Relaxed structures: BiAsTe2

In BiAsTe2, every As atom was replaced by P or Sb. Each began in the structure of BiAsTe2, and the atoms and the lattice relaxed within its symmetry.

BiAsTe2 (P3m1), relaxed in PBE+D3(BJ):
{"group": "P3m1", "cell": {"a": 4.219, "c": 22.958}, "sites": [["As", "1a", 0, 0, 0.4624], ["As", "1b", "1/3", "2/3", 0.1196], ["As", "1b", "1/3", "2/3", 0.8837], ["Bi", "1a", 0, 0, 0.7159], ["Bi", "1c", "2/3", "1/3", 0.2881], ["Bi", "1c", "2/3", "1/3", 0.5258], ["Te", "1a", 0, 0, 0.1949], ["Te", "1a", 0, 0, 0.9482], ["Te", "1b", "1/3", "2/3", 0.3677], ["Te", "1b", "1/3", "2/3", 0.6344], ["Te", "1c", "2/3", "1/3", 0.0539], ["Te", "1c", "2/3", "1/3", 0.8053]]}

BiSbTe2 (P3m1), relaxed in PBE+D3(BJ):
{"group": "P3m1", "cell": {"a": 4.362, "c": 23.594}, "sites": [["Bi", "1a", 0, 0, 0.7108], ["Bi", "1c", "2/3", "1/3", 0.2908], ["Bi", "1c", "2/3", "1/3", 0.5319], ["Sb", "1a", 0, 0, 0.4633], ["Sb", "1b", "1/3", "2/3", 0.1235], ["Sb", "1b", "1/3", "2/3", 0.8778], ["Te", "1a", 0, 0, 0.2045], ["Te", "1a", 0, 0, 0.9479], ["Te", "1b", "1/3", "2/3", 0.3653], ["Te", "1b", "1/3", "2/3", 0.6356], ["Te", "1c", "2/3", "1/3", 0.0531], ["Te", "1c", "2/3", "1/3", 0.7955]]}

BiPTe2 (P3m1), held on the lattice of BiAsTe2, relaxed in PBE+D3(BJ):
{"group": "P3m1", "cell": {"a": 4.219, "c": 22.963}, "sites": [["Bi", "1a", 0, 0, 0.7202], ["Bi", "1c", "2/3", "1/3", 0.2854], ["Bi", "1c", "2/3", "1/3", 0.5221], ["P", "1a", 0, 0, 0.4632], ["P", "1b", "1/3", "2/3", 0.1175], ["P", "1b", "1/3", "2/3", 0.8865], ["Te", "1a", 0, 0, 0.1888], ["Te", "1a", 0, 0, 0.9465], ["Te", "1b", "1/3", "2/3", 0.3657], ["Te", "1b", "1/3", "2/3", 0.6371], ["Te", "1c", "2/3", "1/3", 0.0561], ["Te", "1c", "2/3", "1/3", 0.811]]}
